Relaxed structures: GeSi4

One point defect at a time was put into GeSi4: Si vacancy (site 1 of 5); Si vacancy (site 2 of 5). The perfect cell has 50 atoms. Its lattice was held, and the atoms relaxed.

A neutral Si vacancy (site 2 of 5) in GeSi4 (I-4m2), 50-atom cell, spin-polarized, relaxed in r2SCAN (VASP):
{"group": "I-4", "cell": {"a": 8.671, "c": 27.355}, "sites": [["Ge", "4e", 0, 0, 0.3982], ["Ge", "8g", 0.0999, 0.3006, 0.1008], ["Ge", "8g", 0.1016, 0.2992, 0.899], ["Si", "2a", 0, 0, 0], ["Si", "4e", 0, 0, 0.2006], ["Si", "4f", 0, 0.5, 0.0492], ["Si", "4f", 0, 0.5, 0.6517], ["Si", "8g", 0.0969, 0.3063, 0.2959], ["Si", "8g", 0.0983, 0.7966, 0.3467], ["Si", "8g", 0.099, 0.7958, 0.1532], ["Si", "8g", 0.0997, 0.8004, 0.5496], ["Si", "8g", 0.0997, 0.3, 0.7007], ["Si", "8g", 0.0999, 0.8006, 0.9503], ["Si", "8g", 0.0999, 0.3001, 0.5002], ["Si", "8g", 0.1013, 0.8007, 0.75]]}

A neutral Si vacancy (site 2 of 5) in GeSi4 (I-4m2), 50-atom cell, spin-polarized, relaxed in PBEsol (GPAW) (doubtful):
{"group": "I-4", "cell": {"a": 8.684, "c": 27.366}, "sites": [["Ge", "4e", 0, 0, 0.3968], ["Ge", "8g", 0.0995, 0.3011, 0.1014], ["Ge", "8g", 0.1028, 0.2982, 0.8985], ["Si", "2a", 0, 0, 0], ["Si", "4e", 0, 0, 0.2006], ["Si", "4f", 0, 0.5, 0.0491], ["Si", "4f", 0, 0.5, 0.6517], ["Si", "8g", 0.0922, 0.3161, 0.2919], ["Si", "8g", 0.0964, 0.7941, 0.3451], ["Si", "8g", 0.0991, 0.8011, 0.5499], ["Si", "8g", 0.0994, 0.7928, 0.1546], ["Si", "8g", 0.0997, 0.3002, 0.7007], ["Si", "8g", 0.0999, 0.8011, 0.9501], ["Si", "8g", 0.0999, 0.2998, 0.5002], ["Si", "8g", 0.1023, 0.8012, 0.7499]]}
